Computed properties of Cr2Nb3N5 (P-6m2)

This crystal was modelled from Ti2Nb3N5 (P-6m2; itself made from NbN by substitution) by replacing Ti by Cr.

We optimised the atoms and lattice with plane-wave LDA in VASP, keeping the symmetry. For comparison we relaxed it with the machine-learned potential PET-OMat-S.

Computing times, on virtual CPUs of a shared server
Method | k-points | One run
LDA (VASP) | 14×14×3 | 4.3 min on 1 CPU
PET-OMat-S | n/a | under 1 s on 1 CPU
One run is the wall time to compute the 10-atom cell from scratch, at fixed geometry with those k-points, plus any analysis of its bands, orbitals and charges, which differs between methods.

The properties listed below are for a state with no moment on Cr. The density of states is a broadened average over interpolated bands, and can be 20% or more from the value at the Fermi level itself.

Hexagonal, P-6m2 (No. 187), with a = 2.837 Å, c = 13.555 Å
N 2h (1/3, 2/3, 0.1060), 2h (1/3, 2/3, 0.3175), 1d (1/3, 2/3, 1/2)
Cr 2i (2/3, 1/3, 0.4098)
Nb 1e (2/3, 1/3, 0), 2i (2/3, 1/3, 0.2124)

At 0 K, PET-OMat-S finds no imaginary vibration in a supercell of 40 atoms.

Method | Formation energy (eV/atom) | Volume per atom (Å³) | Bulk modulus (GPa) | Density of states at E_F (states/eV per atom)
LDA | −1.208 | 9.45 | n/a | 0.43
PET-OMat-S | −0.815 | 10.06 | 262 | n/a

It has no band gap in LDA, and the states at the Fermi level are mainly Cr d.